Relaxed structures: MgHf4N5

In MgHf4N5, a fraction x of the Hf atoms was replaced by Zr. Every composition used one cell of 10 atoms with 4 of these sites, and the atoms and the lattice relaxed.

MgHf3ZrN5 (Cm), relaxed in PBEsol (VASP):
{"group": "Cm", "cell": {"a": 10.018, "b": 4.468, "c": 7.084, "beta": 134.95}, "sites": [["Hf", "2a", 0.1035, 0.5, 0.8044], ["Hf", "2a", 0.2985, 0.5, 0.403], ["Hf", "2a", 0.397, 0, 0.1945], ["Mg", "2a", 0.0002, 0, 0.0003], ["N", "2a", 0.0036, 0.5, 0.005], ["N", "2a", 0.0955, 0, 0.8005], ["N", "2a", 0.2009, 0.5, 0.6039], ["N", "2a", 0.3011, 0, 0.3945], ["N", "2a", 0.3992, 0.5, 0.1969], ["Zr", "2a", 0.2004, 0, 0.597]]}

MgHf2Zr2N5 (Cm), relaxed in PBEsol (VASP):
{"group": "Cm", "cell": {"a": 10.052, "b": 4.483, "c": 7.107, "beta": 134.97}, "sites": [["Hf", "2a", 0.2026, 0, 0.8065], ["Hf", "2a", 0.3958, 0, 0.5969], ["Mg", "2a", 0.4998, 0.5, 0.9993], ["N", "2a", 0.1012, 0, 0.3996], ["N", "2a", 0.1995, 0.5, 0.7969], ["N", "2a", 0.2956, 0, 0.1999], ["N", "2a", 0.4079, 0.5, 0.6103], ["N", "2a", 0.495, 0, 0.9929], ["Zr", "2a", 0.1026, 0.5, 0.4008], ["Zr", "2a", 0.3001, 0.5, 0.1968]]}

MgHfZr3N5 (Cm), relaxed in PBEsol (VASP):
{"group": "Cm", "cell": {"a": 10.079, "b": 4.498, "c": 7.13, "beta": 134.95}, "sites": [["Hf", "2a", 0.3961, 0, 0.1939], ["Mg", "2a", 0.0003, 0, 0.0007], ["N", "2a", 0.1, 0, 0.8051], ["N", "2a", 0.1987, 0.5, 0.6009], ["N", "2a", 0.2983, 0, 0.3906], ["N", "2a", 0.4038, 0.5, 0.2007], ["N", "2a", 0.4985, 0, 0.002], ["Zr", "2a", 0.1026, 0.5, 0.8038], ["Zr", "2a", 0.2019, 0, 0.5983], ["Zr", "2a", 0.2998, 0.5, 0.404]]}

MgZr4N5 (I4/m), relaxed in PBEsol (VASP):
{"group": "I4/m", "cell": {"a": 7.152, "c": 4.513}, "sites": [["Mg", "2a", 0, 0, 0], ["N", "2b", 0, 0, 0.5], ["N", "8h", 0.0964, 0.7024, 0], ["Zr", "8h", 0.1037, 0.7014, 0.5]]}
